Relaxed structures: Ge3Si

One point defect at a time was put into Ge3Si: Si vacancy; Si interstitial. The perfect cell has 64 atoms. Its lattice was held, and the atoms relaxed.

A neutral Si vacancy in Ge3Si (I-42d), 64-atom cell, relaxed in r2SCAN:
{"group": "P-4", "cell": {"a": 11.216, "c": 11.216}, "sites": [["Ge", "1b", 0, 0, 0.5], ["Ge", "1d", 0.5, 0.5, 0.5], ["Ge", "2g", 0, 0.5, 0.5003], ["Ge", "4h", 0.0001, 0.2473, 0.2485], ["Ge", "4h", 0.1063, 0.8905, 0.881], ["Ge", "4h", 0.1207, 0.3731, 0.876], ["Ge", "4h", 0.1247, 0.6229, 0.1242], ["Ge", "4h", 0.1254, 0.6294, 0.6268], ["Ge", "4h", 0.1257, 0.1296, 0.6241], ["Ge", "4h", 0.1296, 0.3753, 0.3739], ["Ge", "4h", 0.2431, 0.7567, 0.9972], ["Ge", "4h", 0.2495, 0.4994, 0.7514], ["Ge", "4h", 0.3713, 0.625, 0.3747], ["Ge", "4h", 0.3734, 0.3769, 0.1248], ["Si", "1c", 0.5, 0.5, 0], ["Si", "2g", 0, 0.5, 0.0001], ["Si", "4h", 0.0001, 0.2467, 0.7519], ["Si", "4h", 0.2498, 0.5005, 0.2486], ["Si", "4h", 0.2504, 0.7495, 0.5012]]}

A neutral Si vacancy in Ge3Si (I-42d), 64-atom cell, relaxed in PBEsol:
{"group": "P-4", "cell": {"a": 11.21, "c": 11.21}, "sites": [["Ge", "1b", 0, 0, 0.5], ["Ge", "1d", 0.5, 0.5, 0.5], ["Ge", "2g", 0, 0.5, 0.5004], ["Ge", "4h", 0.0009, 0.2461, 0.2475], ["Ge", "4h", 0.1006, 0.896, 0.8855], ["Ge", "4h", 0.1204, 0.3725, 0.8763], ["Ge", "4h", 0.1245, 0.6234, 0.124], ["Ge", "4h", 0.1253, 0.6299, 0.6274], ["Ge", "4h", 0.1258, 0.1297, 0.6244], ["Ge", "4h", 0.1296, 0.3751, 0.3735], ["Ge", "4h", 0.2414, 0.7583, 0.9964], ["Ge", "4h", 0.2493, 0.4993, 0.7517], ["Ge", "4h", 0.3712, 0.625, 0.3745], ["Ge", "4h", 0.3728, 0.3764, 0.1244], ["Si", "1c", 0.5, 0.5, 0], ["Si", "2g", 0, 0.5, 0.0001], ["Si", "4h", 0.0004, 0.7546, 0.7531], ["Si", "4h", 0.2497, 0.5006, 0.2482], ["Si", "4h", 0.2505, 0.7494, 0.5013]]}

A neutral Si interstitial in Ge3Si (I-42d), 64-atom cell, relaxed in r2SCAN:
65
Lattice="11.2163 0 0 0 11.2163 0 0 0 11.2159" pbc="T T T"
Ge 0.053 0.021 0.035
Si 8.401 2.794 0.004
Ge 0.032 5.552 0.014
Si 2.834 8.367 0.011
Si 8.39 8.362 0.012
Ge 5.59 11.212 0.005
Ge 1.508 1.433 1.446
Ge 7.056 1.382 1.394
Ge 4.169 4.185 1.396
Ge 9.772 4.173 1.401
Ge 1.462 6.98 1.399
Ge 7.028 6.951 1.422
Ge 4.166 9.785 1.402
Ge 9.774 9.78 1.47
Ge 0 2.791 2.809
Ge 5.614 2.782 2.792
Si 2.812 5.583 2.796
Si 8.423 5.572 2.798
Ge 0.028 8.365 2.819
Ge 5.604 8.392 2.801
Si 2.822 11.185 2.806
Si 8.399 11.212 2.811
Ge 4.211 1.34 4.195
Ge 9.82 1.339 4.195
Ge 1.412 4.229 4.199
Ge 7.011 4.229 4.191
Ge 4.211 6.938 4.195
Ge 9.82 6.923 4.195
Ge 1.419 9.833 4.199
Ge 7.004 9.833 4.191
Ge 2.809 2.782 5.597
Ge 8.423 2.791 5.581
Si 0 5.572 5.592
Si 5.611 5.583 5.594
Ge 2.818 8.392 5.589
Ge 8.394 8.365 5.571
Si 0.023 11.212 5.579
Si 5.6 11.185 5.584
Ge 6.915 1.433 6.944
Ge 9.865 9.78 6.92
Ge 1.367 1.382 6.996
Ge 4.254 4.185 6.994
Ge 9.867 4.173 6.989
Ge 1.394 6.951 6.967
Ge 6.961 6.98 6.991
Ge 4.257 9.785 6.987
Ge 8.369 0.021 8.354
Si 0.022 2.794 8.385
Si 5.598 2.792 8.405
Ge 2.816 5.573 8.408
Ge 8.391 5.552 8.375
Si 0.033 8.362 8.378
Si 5.589 8.367 8.379
Ge 2.833 11.212 8.384
Ge 4.211 1.44 9.803
Ge 9.82 1.49 9.803
Ge 1.42 4.126 9.801
Ge 7.003 4.126 9.805
Ge 9.82 6.934 9.803
Ge 4.211 7.021 9.803
Ge 1.488 9.735 9.8
Ge 6.934 9.735 9.806
Si 9.82 9.72 9.803
Si 2.825 2.792 11.2
Ge 5.607 5.573 11.197

A neutral Si interstitial in Ge3Si (I-42d), 64-atom cell, relaxed in PBEsol:
65
Lattice="11.2102 0 0 0 11.2102 0 0 0 11.2104" pbc="T T T"
Si 8.396 2.782 0.005
Ge 0.029 5.552 0.011
Si 2.831 8.356 0.012
Si 8.382 8.353 0.018
Ge 5.589 11.202 0.005
Ge 0.077 0.029 0.059
Ge 7.053 1.376 1.395
Ge 4.17 4.183 1.398
Ge 9.762 4.171 1.393
Ge 7.022 6.95 1.427
Ge 1.464 6.969 1.399
Ge 4.16 9.779 1.397
Ge 1.524 1.453 1.461
Ge 9.774 9.771 1.463
Ge 5.611 2.776 2.791
Ge 11.206 2.797 2.812
Si 2.814 5.578 2.797
Si 8.417 5.568 2.792
Ge 0.031 8.353 2.818
Ge 5.599 8.391 2.801
Si 2.821 11.174 2.806
Si 8.398 11.202 2.808
Ge 4.209 1.336 4.193
Ge 9.814 1.334 4.193
Ge 1.415 4.23 4.201
Ge 7.003 4.23 4.185
Ge 4.209 6.933 4.193
Ge 9.814 6.913 4.193
Ge 1.412 9.828 4.195
Ge 7.006 9.828 4.191
Ge 2.807 2.776 5.595
Ge 8.423 2.797 5.573
Si 0.001 5.568 5.593
Si 5.604 5.578 5.589
Ge 2.82 8.391 5.584
Ge 8.388 8.353 5.568
Si 0.02 11.202 5.578
Si 5.597 11.174 5.58
Ge 6.895 1.453 6.924
Ge 9.854 9.771 6.922
Ge 1.365 1.376 6.99
Ge 4.248 4.183 6.988
Ge 9.866 4.171 6.993
Ge 1.396 6.95 6.959
Ge 6.954 6.969 6.987
Ge 4.259 9.779 6.989
Ge 8.341 0.029 8.327
Si 0.022 2.782 8.381
Si 5.59 2.796 8.406
Ge 2.81 5.57 8.403
Ge 8.389 5.552 8.375
Si 0.036 8.353 8.368
Si 5.587 8.356 8.373
Ge 2.829 11.202 8.381
Ge 4.209 1.434 9.798
Ge 9.814 1.472 9.798
Ge 1.412 4.121 9.793
Ge 7.006 4.121 9.803
Ge 9.814 6.949 9.798
Ge 4.209 7.016 9.798
Ge 1.481 9.726 9.799
Ge 6.937 9.726 9.797
Si 9.814 9.771 9.798
Si 2.828 2.796 11.19
Ge 5.608 5.57 11.193
